Relaxed structures from a DFT study of interstitial Li in HfO2 (Pca21)

They can include metastable forms and reference structures, such as a clean host or a free molecule. Learned potentials proposed many of the starting structures, and made any amorphous part.

A periodic cell (Hf32LiO64, charge +1), relaxed in r2SCAN:
97
Lattice="10.4923 0 0 5.2462 -10.0601 0 5.2462 0 -10.1175" pbc="T T T"
Hf 10.651 -8.869 -10.095
Hf 16.106 -8.897 -10.11
Hf 18.553 -6.173 -10.106
Hf 15.925 -3.856 -10.111
Hf 10.662 -3.831 -10.104
Hf 8.043 -1.225 -10.094
Hf 13.329 -1.194 -10.107
Li 13.713 -8.557 -9.992
O 14.584 -9.845 -8.861
O 14.522 -4.842 -8.855
O 19.815 -9.88 -8.833
O 11.901 -5.189 -8.841
O 17.153 -5.206 -8.849
O 9.286 -4.828 -8.847
O 11.969 -0.175 -8.845
O 6.732 -0.122 -8.85
O 13.787 -7.258 -8.4
O 11.187 -7.876 -8.279
O 16.491 -7.874 -8.312
O 8.584 -7.199 -8.313
O 5.972 -2.83 -8.328
O 11.203 -2.831 -8.307
O 8.579 -2.172 -8.306
O 13.837 -2.178 -8.296
Hf 18.222 -8.874 -7.55
Hf 10.312 -6.2 -7.57
Hf 15.554 -6.219 -7.603
Hf 7.694 -3.86 -7.575
Hf 12.934 -3.833 -7.56
Hf 5.084 -1.178 -7.567
Hf 10.318 -1.159 -7.58
Hf 12.922 -8.863 -7.474
O 9.073 -9.88 -6.297
O 14.31 -9.895 -6.306
O 6.434 -5.23 -6.33
O 11.692 -5.217 -6.312
O 14.318 -4.851 -6.329
O 9.063 -4.845 -6.313
O 6.435 -0.183 -6.302
O 11.693 -0.184 -6.324
O 7.158 -7.89 -5.76
O 9.774 -7.209 -5.772
O 14.989 -7.241 -5.846
O 7.153 -2.864 -5.779
O 12.403 -2.862 -5.763
O 4.533 -2.183 -5.781
O 9.781 -2.183 -5.782
O 12.384 -7.878 -5.726
Hf 15.902 -8.887 -5.063
Hf 5.412 -3.864 -5.059
Hf 10.64 -8.886 -5.023
Hf 8.037 -6.204 -5.045
Hf 13.287 -6.185 -5.044
Hf 10.649 -3.859 -5.041
Hf 8.039 -1.196 -5.04
Hf 13.284 -1.188 -5.046
O 9.267 -9.874 -3.771
O 14.531 -9.873 -3.789
O 6.656 -5.211 -3.792
O 11.896 -5.234 -3.782
O 9.281 -4.853 -3.783
O 14.526 -4.844 -3.795
O 6.656 -0.192 -3.792
O 11.895 -0.199 -3.799
O 5.944 -7.88 -3.272
O 13.834 -7.206 -3.264
O 5.95 -2.843 -3.251
O 11.193 -7.907 -3.21
O 8.577 -7.209 -3.243
O 11.195 -2.86 -3.241
O 3.329 -2.175 -3.239
O 8.581 -2.167 -3.243
Hf 7.671 -8.891 -2.564
Hf 12.972 -8.898 -2.553
Hf 5.073 -6.203 -2.52
Hf 10.315 -6.224 -2.507
Hf 12.935 -3.864 -2.533
Hf 7.691 -3.839 -2.538
Hf 5.07 -1.173 -2.519
Hf 10.333 -1.167 -2.517
O 14.336 -9.861 -1.253
O 6.45 -5.186 -1.267
O 11.701 -5.234 -1.254
O 3.835 -4.823 -1.264
O 9.094 -4.822 -1.274
O 1.208 -0.164 -1.254
O 6.501 -0.217 -1.272
O 9.052 -9.83 -1.226
O 7.128 -7.81 -0.758
O 12.464 -7.872 -0.743
O 4.55 -7.181 -0.715
O 9.757 -7.248 -0.661
O 1.924 -2.871 -0.728
O 7.182 -2.865 -0.707
O 9.811 -2.169 -0.716
O 4.552 -2.149 -0.715
Hf 8.012 -6.069 -0.013

A periodic cell (Hf32LiO64, charge -1), relaxed in r2SCAN:
97
Lattice="10.4923 0 0 5.2462 -10.0601 0 5.2462 0 -10.1175" pbc="T T T"
Hf 13.266 -6.246 -10.076
Hf 15.924 -3.857 -10.1
Hf 13.305 -1.169 -10.107
O 14.517 -9.905 -8.892
O 17.142 -5.23 -8.863
O 11.933 -5.125 -8.87
O 9.27 -4.799 -8.893
O 14.534 -4.835 -8.856
O 6.631 -0.184 -8.895
O 11.868 -0.208 -8.874
O 19.76 -9.754 -8.849
O 11.21 -7.688 -8.518
O 16.403 -7.895 -8.334
O 8.558 -7.185 -8.295
O 13.789 -7.206 -8.29
O 5.971 -2.851 -8.307
O 11.206 -2.84 -8.309
O 8.566 -2.175 -8.308
O 13.847 -2.121 -8.312
Hf 18.053 -8.903 -7.608
Hf 15.534 -6.21 -7.589
Hf 10.35 -6.044 -7.635
Hf 7.671 -3.847 -7.584
Hf 12.985 -3.806 -7.592
Hf 10.287 -1.166 -7.603
Hf 12.777 -8.91 -7.486
Li 9.991 -8.513 -7.488
Hf 5.136 -1.083 -7.544
O 9.048 -9.877 -6.351
O 14.365 -9.877 -6.325
O 6.469 -5.26 -6.345
O 11.734 -5.216 -6.332
O 9.114 -4.843 -6.347
O 14.341 -4.842 -6.336
O 11.695 -0.209 -6.344
O 6.618 -0.486 -6.19
O 9.814 -7.262 -5.93
O 7.14 -7.909 -5.794
O 15.05 -7.199 -5.774
O 12.426 -2.868 -5.78
O 4.553 -2.204 -5.77
O 9.815 -2.203 -5.788
O 12.464 -7.918 -5.709
O 7.227 -2.974 -5.72
Hf 10.755 -8.977 -5.112
Hf 15.886 -8.911 -5.066
Hf 8.084 -6.242 -5.109
Hf 13.309 -6.208 -5.054
Hf 5.448 -3.876 -5.062
Hf 10.689 -3.868 -5.05
Hf 13.313 -1.186 -5.069
Hf 8.103 -1.222 -5.03
O 9.3 -9.909 -3.824
O 14.545 -9.9 -3.782
O 6.692 -5.264 -3.809
O 11.928 -5.228 -3.795
O 9.307 -4.876 -3.814
O 14.551 -4.86 -3.804
O 11.913 -0.212 -3.827
O 6.695 -0.216 -3.745
O 5.953 -7.916 -3.26
O 8.61 -7.243 -3.328
O 13.838 -7.215 -3.258
O 11.213 -2.874 -3.254
O 3.34 -2.191 -3.252
O 11.222 -7.89 -3.245
O 5.962 -2.892 -3.236
O 8.61 -2.22 -3.212
Hf 7.718 -8.909 -2.59
Hf 12.939 -8.882 -2.517
Hf 5.09 -6.218 -2.546
Hf 10.328 -6.229 -2.528
Hf 7.709 -3.901 -2.53
Hf 12.96 -3.867 -2.523
Hf 5.093 -1.185 -2.543
Hf 10.337 -1.2 -2.525
O 9.077 -9.876 -1.298
O 14.339 -9.886 -1.267
O 6.442 -5.22 -1.267
O 11.697 -5.223 -1.27
O 3.835 -4.852 -1.278
O 9.063 -4.87 -1.262
O 1.232 -0.202 -1.302
O 6.453 -0.193 -1.259
O 7.17 -7.884 -0.813
O 4.511 -7.221 -0.775
O 12.396 -7.898 -0.707
O 9.769 -7.215 -0.732
O 1.928 -2.864 -0.726
O 7.178 -2.842 -0.73
O 4.544 -2.165 -0.733
O 9.804 -2.171 -0.708
Hf 5.443 -8.877 -0.084
Hf 10.621 -8.916 -0.023
Hf 13.283 -6.217 0
Hf 5.435 -3.826 -0.022
Hf 2.791 -1.16 -0.002

A periodic cell (Hf32LiO64, atomic moments summing to 0.7 μB), relaxed in r2SCAN:
97
Lattice="10.4923 0 0 5.2462 -10.0601 0 5.2462 0 -10.1175" pbc="T T T"
Hf 13.282 -6.227 -10.103
Hf 18.538 -6.225 -10.115
O 14.511 -9.883 -8.87
O 11.929 -5.157 -8.87
O 17.152 -5.237 -8.861
O 9.274 -4.817 -8.885
O 14.534 -4.835 -8.863
O 6.641 -0.172 -8.866
O 11.868 -0.215 -8.874
O 19.785 -9.8 -8.838
O 11.221 -7.75 -8.446
O 16.406 -7.891 -8.338
O 8.586 -7.224 -8.284
O 13.809 -7.203 -8.306
O 5.962 -2.868 -8.314
O 11.199 -2.857 -8.309
O 8.563 -2.175 -8.309
O 13.836 -2.139 -8.313
Hf 18.029 -8.905 -7.6
Hf 15.549 -6.196 -7.592
Hf 10.359 -6.061 -7.623
Hf 7.686 -3.86 -7.589
Hf 12.973 -3.824 -7.588
Hf 5.113 -1.167 -7.57
Hf 10.291 -1.183 -7.598
Hf 12.883 -8.888 -7.535
Li 9.938 -8.533 -7.48
O 9.066 -9.864 -6.357
O 14.344 -9.877 -6.325
O 6.471 -5.245 -6.342
O 11.731 -5.206 -6.33
O 9.109 -4.843 -6.346
O 14.341 -4.844 -6.336
O 11.686 -0.202 -6.337
O 6.547 -0.363 -6.243
O 9.819 -7.257 -5.906
O 7.136 -7.902 -5.793
O 15.044 -7.204 -5.786
O 7.198 -2.924 -5.757
O 12.422 -2.855 -5.783
O 4.55 -2.197 -5.788
O 9.8 -2.19 -5.786
O 12.453 -7.908 -5.748
Hf 10.734 -8.935 -5.051
Hf 8.078 -6.236 -5.099
Hf 13.306 -6.211 -5.055
Hf 5.442 -3.877 -5.062
Hf 13.314 -1.177 -5.065
Hf 15.887 -8.9 -5.05
Hf 10.685 -3.854 -5.046
Hf 8.068 -1.204 -5.048
O 9.304 -9.906 -3.811
O 14.542 -9.898 -3.786
O 6.689 -5.253 -3.814
O 11.927 -5.226 -3.798
O 9.304 -4.87 -3.815
O 14.551 -4.86 -3.805
O 6.694 -0.208 -3.76
O 11.918 -0.205 -3.818
O 5.959 -7.911 -3.252
O 8.614 -7.244 -3.324
O 13.841 -7.22 -3.261
O 3.343 -2.193 -3.26
O 11.227 -7.891 -3.243
O 5.963 -2.884 -3.248
O 11.213 -2.874 -3.248
O 8.601 -2.209 -3.236
Hf 7.719 -8.904 -2.57
Hf 12.954 -8.888 -2.514
Hf 5.09 -6.214 -2.54
Hf 10.334 -6.217 -2.535
Hf 7.71 -3.888 -2.54
Hf 12.964 -3.871 -2.526
Hf 5.091 -1.192 -2.535
Hf 10.332 -1.198 -2.529
O 9.08 -9.881 -1.284
O 14.34 -9.885 -1.264
O 6.457 -5.223 -1.271
O 11.708 -5.232 -1.271
O 3.841 -4.856 -1.276
O 9.079 -4.861 -1.274
O 1.23 -0.206 -1.289
O 6.458 -0.196 -1.264
O 7.173 -7.888 -0.785
O 4.525 -7.22 -0.758
O 12.405 -7.905 -0.703
O 9.775 -7.214 -0.743
O 1.926 -2.867 -0.724
O 7.173 -2.848 -0.733
O 4.54 -2.168 -0.726
O 9.798 -2.178 -0.712
Hf 5.445 -8.886 -0.07
Hf 10.628 -8.911 -0.03
Hf 10.679 -3.869 -0.003
Hf 5.432 -3.839 -0.024
Hf 2.787 -1.169 0.001
Hf 8.054 -1.176 -0.001

A periodic cell (Hf32LiO64, charge -1), relaxed in r2SCAN:
97
Lattice="10.4923 0 0 5.2462 -10.0601 0 5.2462 0 -10.1175" pbc="T T T"
Hf 13.292 -6.181 -10.113
Hf 18.586 -6.201 -10.064
Hf 10.665 -3.846 -10.07
Hf 15.929 -3.837 -10.092
O 14.537 -9.864 -8.902
O 19.769 -9.856 -8.899
O 6.651 -0.21 -8.889
O 11.895 -0.193 -8.879
O 11.957 -5.211 -8.819
O 17.18 -5.197 -8.833
O 9.345 -4.866 -8.804
O 14.556 -4.833 -8.85
O 11.182 -7.905 -8.458
O 13.869 -7.208 -8.38
O 16.43 -7.875 -8.303
O 5.958 -2.835 -8.288
O 11.216 -2.826 -8.304
O 8.585 -2.168 -8.328
O 13.843 -2.165 -8.329
O 8.602 -7.193 -8.241
Hf 12.941 -8.874 -7.702
Hf 18.161 -8.891 -7.664
Hf 15.553 -6.185 -7.577
Hf 7.717 -3.837 -7.576
Hf 12.954 -3.849 -7.56
Hf 5.056 -1.134 -7.577
Hf 10.323 -1.145 -7.609
Hf 10.425 -6.301 -7.483
O 8.939 -9.941 -6.414
O 14.308 -9.814 -6.366
O 6.448 -5.198 -6.309
O 11.651 -5.082 -6.318
O 14.318 -4.853 -6.314
O 9.07 -4.824 -6.305
O 6.512 -0.118 -6.328
O 11.647 -0.149 -6.34
O 12.246 -7.543 -6.242
O 7.18 -7.854 -5.775
O 15.022 -7.203 -5.757
O 7.17 -2.837 -5.767
O 12.41 -2.818 -5.78
O 4.559 -2.156 -5.784
O 9.784 -2.142 -5.804
O 9.799 -7.211 -5.657
Hf 15.899 -8.886 -5.06
Li 8.684 -8.595 -5.107
Hf 8.022 -6.088 -5.054
Hf 10.65 -3.822 -5.056
Hf 13.294 -1.196 -5.052
Hf 8.063 -1.129 -5.066
Hf 13.302 -6.31 -4.957
Hf 5.405 -3.835 -5.048
Hf 11.163 -8.738 -4.916
O 9.325 -9.813 -3.862
O 14.592 -9.918 -3.817
O 6.655 -5.191 -3.778
O 11.884 -5.238 -3.787
O 9.261 -4.807 -3.79
O 14.527 -4.81 -3.781
O 11.952 -0.152 -3.819
O 6.644 -0.317 -3.74
O 8.543 -7.195 -3.289
O 11.234 -2.85 -3.259
O 8.605 -2.179 -3.255
O 5.936 -7.882 -3.234
O 5.94 -2.869 -3.228
O 3.34 -2.161 -3.243
O 13.856 -7.077 -3.091
O 11.145 -7.885 -3.017
Hf 12.968 -8.844 -2.606
Hf 5.081 -1.133 -2.556
Hf 7.71 -8.869 -2.508
Hf 5.104 -6.17 -2.491
Hf 10.298 -6.156 -2.499
Hf 12.96 -3.876 -2.525
Hf 7.687 -3.811 -2.508
Hf 10.347 -1.181 -2.531
O 9.103 -9.862 -1.296
O 14.359 -9.877 -1.312
O 11.709 -5.201 -1.251
O 9.081 -4.815 -1.258
O 1.249 -0.2 -1.296
O 6.477 -0.166 -1.274
O 6.47 -5.193 -1.23
O 3.849 -4.808 -1.228
O 7.182 -7.881 -0.742
O 4.572 -7.179 -0.701
O 9.78 -7.171 -0.72
O 1.928 -2.853 -0.723
O 7.176 -2.84 -0.709
O 4.561 -2.159 -0.711
O 9.803 -2.169 -0.731
O 12.456 -7.881 -0.627
Hf 5.408 -8.899 -0.064
Hf 10.693 -8.851 -0.042
Hf 2.822 -1.177 -0.024
Hf 8.052 -1.149 -0.027

A periodic cell (Hf64LiO128, charge +1), relaxed in r2SCAN:
193
Lattice="0 10.0601 10.1175 0 10.0601 -10.1175 -10.4923 10.0601 0" pbc="T T T"
O -1.189 10.243 -8.844
O -3.827 14.916 -8.849
O -6.446 15.29 -8.848
O -1.92 12.922 -8.306
O -7.152 17.958 -8.302
Hf -0.175 8.885 -7.571
Hf -2.793 11.243 -7.574
Hf -5.414 13.923 -7.577
Hf -8.034 16.265 -7.576
O -1.422 10.248 -6.313
O -4.037 14.911 -6.318
O -6.661 15.281 -6.317
O -9.302 19.943 -6.308
O -0.706 7.885 -5.78
O -3.33 12.237 -5.767
O -5.948 12.92 -5.771
O -0.712 12.922 -5.773
O -8.575 17.271 -5.778
O -3.326 17.269 -5.771
O -5.949 17.945 -5.78
O -8.591 22.308 -5.74
Hf -2.455 8.878 -5.054
Hf -10.318 16.265 -5.052
Hf -5.071 11.238 -5.049
Hf -7.689 13.919 -5.047
Hf -2.452 13.925 -5.048
Hf -5.072 16.266 -5.046
Hf -7.691 18.939 -5.038
Hf -10.338 21.306 -5.033
O -1.199 5.22 -3.79
O -3.83 9.873 -3.799
O -1.208 10.246 -3.791
O -6.457 10.253 -3.783
O -9.072 14.908 -3.789
O -3.833 14.896 -3.783
O -6.446 15.271 -3.787
O -1.209 15.28 -3.787
O -9.074 19.939 -3.788
O -3.825 19.939 -3.789
O -6.445 20.311 -3.788
O -9.075 24.966 -3.79
O -1.904 12.913 -3.254
O -9.774 17.275 -3.253
O -7.152 22.983 -3.254
O -1.905 7.891 -3.245
O -4.531 12.224 -3.226
O -7.154 12.916 -3.239
O -4.535 17.267 -3.242
O -1.913 17.949 -3.239
O -7.152 17.952 -3.248
O -9.788 22.293 -3.229
Hf -8.058 11.229 -2.567
Hf -2.762 11.222 -2.555
Hf -0.171 3.859 -2.521
Hf -2.789 6.213 -2.524
Hf -5.42 8.885 -2.522
Hf -0.155 8.897 -2.523
Hf -5.414 13.901 -2.512
Hf -0.166 13.92 -2.518
Hf -8.04 16.282 -2.536
Hf -2.796 16.264 -2.526
Hf -5.407 18.956 -2.516
Hf -8.031 21.301 -2.522
O -1.409 5.228 -1.263
O -3.994 9.855 -1.274
O -1.394 10.258 -1.263
O -9.283 14.931 -1.263
O -4.036 14.894 -1.253
O -6.643 15.293 -1.273
O -1.407 15.291 -1.259
O -9.27 19.937 -1.259
O -4.031 19.939 -1.26
O -6.652 20.315 -1.261
O -9.278 24.969 -1.263
O -6.688 10.284 -1.229
O -0.707 2.868 -0.716
O -3.316 7.204 -0.713
O -5.94 7.901 -0.715
O -0.687 7.895 -0.721
O -8.604 12.304 -0.746
O -3.275 12.25 -0.741
O -5.977 12.865 -0.663
O -0.688 12.936 -0.706
O -8.561 17.264 -0.713
O -3.32 17.265 -0.715
O -5.941 17.954 -0.712
O -0.697 17.956 -0.709
O -8.562 22.301 -0.716
O -3.327 22.304 -0.718
O -5.946 22.986 -0.716
O -8.57 27.322 -0.726
Hf -2.449 3.865 0.007
Hf -5.059 6.207 0.011
Hf -7.69 8.834 0.022
Hf -2.411 8.873 0.006
Hf -10.339 11.25 0.019
Hf -4.875 11.226 0.011
Hf -2.424 13.947 0.017
Hf -7.722 14.049 -0.013
Hf -10.325 16.281 0.015
Hf -5.053 16.28 0.009
Hf -7.686 18.952 0.009
Hf -2.443 18.951 0.013
Hf -10.305 21.304 0.01
Hf -5.065 21.302 0.01
Hf -7.689 23.986 0.009
Hf -10.314 26.33 0.005
Li -7.263 11.557 0.122
O -1.204 5.223 1.269
O -9.015 9.937 1.263
O -3.772 9.889 1.272
O -6.399 10.281 1.252
O -1.179 10.251 1.275
O -9.077 14.927 1.275
O -3.824 14.913 1.268
O -6.459 15.276 1.26
O -1.196 15.289 1.269
O -9.058 19.944 1.268
O -3.818 19.942 1.27
O -6.442 20.313 1.27
O -9.07 24.978 1.269
O -7.187 12.861 1.727
O -4.528 7.228 1.807
O -1.896 7.886 1.81
O -9.801 12.243 1.837
O -4.485 12.252 1.807
O -1.896 12.925 1.811
O -9.778 17.277 1.815
O -4.534 17.269 1.813
O -1.912 17.947 1.82
O -7.156 17.951 1.818
O -9.77 22.302 1.817
O -4.536 22.301 1.817
O -7.156 22.987 1.814
O -9.763 27.356 1.795
Hf -0.181 3.863 2.546
Hf -2.793 6.215 2.541
Hf -5.41 8.9 2.542
Hf -0.156 8.894 2.544
Hf -5.42 13.908 2.518
Hf -0.161 13.919 2.54
Hf -2.792 16.265 2.543
Hf -5.412 18.954 2.537
Hf -8.03 21.302 2.541
Hf -8.061 11.252 2.639
Hf -2.753 11.25 2.566
Hf -8.043 16.288 2.556
O -1.419 5.224 3.8
O -4.036 9.886 3.795
O -6.666 10.235 3.807
O -1.404 10.246 3.81
O -9.285 14.908 3.801
O -4.049 14.893 3.788
O -6.658 15.271 3.787
O -1.413 15.279 3.799
O -9.274 19.937 3.797
O -4.039 19.937 3.797
O -6.653 20.311 3.803
O -9.28 24.972 3.797
O -0.701 7.889 4.348
O -5.978 12.889 4.289
O -0.707 12.915 4.336
O -3.329 17.259 4.343
O -5.952 17.944 4.342
O -3.324 12.239 4.356
O -8.573 17.266 4.352
O -8.57 22.296 4.351
Hf -2.445 8.882 5.077
Hf -5.067 11.237 5.072
Hf -7.691 13.937 5.075
Hf -2.447 13.925 5.069
Hf -10.326 16.268 5.074
Hf -5.067 16.263 5.061
Hf -7.689 18.949 5.064
Hf -10.32 21.295 5.061
O -1.203 10.252 6.334
O -3.826 14.915 6.323
O -6.451 15.28 6.319
O -9.08 19.927 6.319
O -4.534 12.245 6.865
O -1.909 12.926 6.873
O -9.783 17.266 6.878
O -4.539 17.278 6.872
O -7.158 17.954 6.879
O -9.784 22.299 6.859
Hf -0.169 8.89 7.604
Hf -2.788 11.242 7.599
Hf -5.411 13.922 7.601
Hf -8.04 16.263 7.59
O -1.416 10.257 8.865
O -4.032 14.911 8.855
O -6.653 15.289 8.853
O -9.29 19.962 8.859

A periodic cell (Hf64LiO128, charge -1), relaxed in r2SCAN:
193
Lattice="0 10.0601 10.1175 0 10.0601 -10.1175 -10.4923 10.0601 0" pbc="T T T"
O -1.206 10.255 -8.867
O -6.449 15.269 -8.855
O -9.083 19.939 -8.853
O -3.843 14.902 -8.846
O -1.933 12.931 -8.283
O -7.18 17.947 -8.306
Hf -0.166 8.896 -7.599
Hf -2.797 11.236 -7.592
Hf -5.447 13.915 -7.576
Hf -8.048 16.249 -7.549
O -1.422 10.253 -6.335
O -4.05 14.883 -6.32
O -6.673 15.237 -6.32
O -9.3 19.945 -6.332
O -0.713 7.893 -5.791
O -3.332 12.227 -5.774
O -0.71 12.926 -5.776
O -3.346 17.245 -5.799
O -8.584 17.294 -5.76
O -5.964 17.931 -5.781
O -8.58 22.302 -5.776
O -5.973 12.884 -5.745
Hf -2.45 8.889 -5.067
Hf -5.063 11.21 -5.056
Hf -2.457 13.918 -5.059
Hf -5.103 16.239 -5.063
Hf -7.702 18.946 -5.052
Hf -10.326 21.299 -5.064
Hf -10.334 16.281 -5.048
Hf -7.678 13.765 -4.928
O -1.249 5.236 -3.786
O -3.809 9.878 -3.801
O -6.405 10.202 -3.798
O -1.202 10.244 -3.812
O -9.114 14.855 -3.787
O -3.828 14.91 -3.79
O -6.455 15.288 -3.782
O -1.213 15.279 -3.792
O -9.08 19.933 -3.811
O -3.818 19.947 -3.806
O -6.447 20.297 -3.801
O -9.077 24.957 -3.792
O -1.917 7.884 -3.257
O -1.922 12.918 -3.263
O -4.532 17.27 -3.263
O -1.916 17.947 -3.253
O -9.794 22.29 -3.256
O -7.166 22.971 -3.272
O -4.548 12.231 -3.234
O -9.779 17.249 -3.238
O -7.168 17.942 -3.231
O -7.131 13.022 -3.052
Hf -8.026 11.264 -2.576
Hf -0.218 3.877 -2.487
Hf -2.81 6.215 -2.518
Hf -5.41 8.88 -2.51
Hf -0.173 8.876 -2.548
Hf -2.796 11.242 -2.529
Hf -5.38 13.941 -2.485
Hf -0.176 13.918 -2.529
Hf -8.043 16.235 -2.533
Hf -2.788 16.263 -2.514
Hf -5.418 18.938 -2.528
Hf -8.039 21.292 -2.545
O -1.433 5.223 -1.253
O -4.022 9.871 -1.278
O -6.632 10.248 -1.273
O -1.415 10.226 -1.298
O -9.293 14.904 -1.255
O -9.274 19.907 -1.298
O -4.045 19.938 -1.268
O -6.665 20.304 -1.282
O -9.297 24.955 -1.254
O -4.012 14.921 -1.24
O -6.645 15.307 -1.248
O -1.414 15.274 -1.25
O -0.725 12.892 -0.765
O -8.573 22.285 -0.769
O -5.95 22.97 -0.755
O -0.731 2.878 -0.674
O -3.341 7.201 -0.722
O -5.957 7.883 -0.712
O -0.707 7.877 -0.738
O -3.317 12.224 -0.7
O -5.911 12.955 -0.653
O -8.572 17.248 -0.715
O -3.33 17.279 -0.724
O -0.705 17.939 -0.714
O -5.941 17.951 -0.718
O -3.332 22.292 -0.701
O -8.57 27.319 -0.714
O -8.55 12.234 -0.639
Hf -10.331 21.271 -0.065
Hf -2.463 3.86 0.024
Hf -5.091 6.198 0.009
Hf -7.709 8.899 -0.008
Hf -2.446 8.876 -0.013
Hf -10.293 11.249 -0.014
Hf -5.091 11.227 -0.017
Hf -7.686 13.92 0.012
Hf -2.413 13.905 0.043
Hf -10.317 16.274 0.021
Hf -5.065 16.27 0.017
Hf -7.696 18.93 -0.021
Hf -2.433 18.945 0.002
Hf -5.083 21.303 0.001
Hf -7.705 23.972 -0.014
Hf -10.319 26.319 0.032
O -3.859 9.843 1.235
O -1.222 10.241 1.223
O -9.095 19.903 1.233
O -6.454 20.288 1.229
O -1.211 5.218 1.268
O -6.469 10.259 1.262
O -9.074 14.918 1.273
O -3.812 14.903 1.277
O -1.161 15.231 1.295
O -6.443 15.291 1.278
O -3.83 19.933 1.257
O -9.038 24.945 1.285
O -9.801 22.273 1.642
O -7.11 22.934 1.712
O -4.547 7.2 1.811
O -1.91 7.873 1.789
O -9.803 12.236 1.828
O -4.563 12.23 1.806
O -7.177 12.94 1.841
O -1.9 12.893 1.848
O -9.799 17.28 1.827
O -4.531 17.266 1.816
O -7.162 17.947 1.8
O -1.913 17.939 1.801
O -4.543 22.288 1.818
O -9.784 27.336 1.804
Hf -8.048 21.288 2.423
Hf -0.175 3.862 2.539
Hf -2.803 6.201 2.526
Hf -5.451 8.877 2.528
Hf -8.054 11.243 2.528
Hf -2.841 11.203 2.457
Hf -5.426 13.919 2.528
Hf -8.051 16.283 2.542
Hf -2.773 16.256 2.533
Hf -5.416 18.952 2.514
Hf -0.198 8.915 2.558
Hf -0.078 13.805 2.629
O -1.577 10.151 3.708
O -1.425 5.224 3.796
O -4.115 9.893 3.784
O -6.696 10.248 3.794
O -9.292 14.915 3.8
O -4.056 14.915 3.799
O -6.669 15.291 3.796
O -1.436 15.267 3.806
O -4.034 19.919 3.785
O -9.229 19.998 3.795
O -6.655 20.346 3.757
O -9.356 25.089 3.787
O -8.746 22.626 3.872
O -0.702 7.888 4.342
O -3.321 12.248 4.337
O -5.95 12.925 4.335
O -8.575 17.286 4.348
O -3.327 17.257 4.343
O -5.951 17.964 4.321
O -0.709 12.888 4.462
Li -1.821 11.497 5.006
Hf -2.474 8.832 5.064
Hf -5.099 11.237 5.061
Hf -7.702 13.925 5.057
Hf -2.487 14.011 5.065
Hf -10.314 16.273 5.077
Hf -5.094 16.283 5.06
Hf -7.672 18.979 5.061
Hf -9.84 21.442 5.195
O -1.202 10.29 6.265
O -3.856 14.92 6.329
O -6.459 15.276 6.316
O -9.103 19.812 6.374
O -1.968 12.91 6.847
O -4.556 12.229 6.873
O -9.807 17.239 6.89
O -4.537 17.269 6.861
O -7.149 17.927 6.863
O -9.864 22.264 7.118
Hf -0.179 8.916 7.565
Hf -2.806 11.23 7.624
Hf -5.428 13.915 7.583
Hf -8.056 16.277 7.598
O -1.409 10.246 8.839
O -6.669 15.274 8.847
O -4.05 14.901 8.854
O -9.275 19.93 8.861
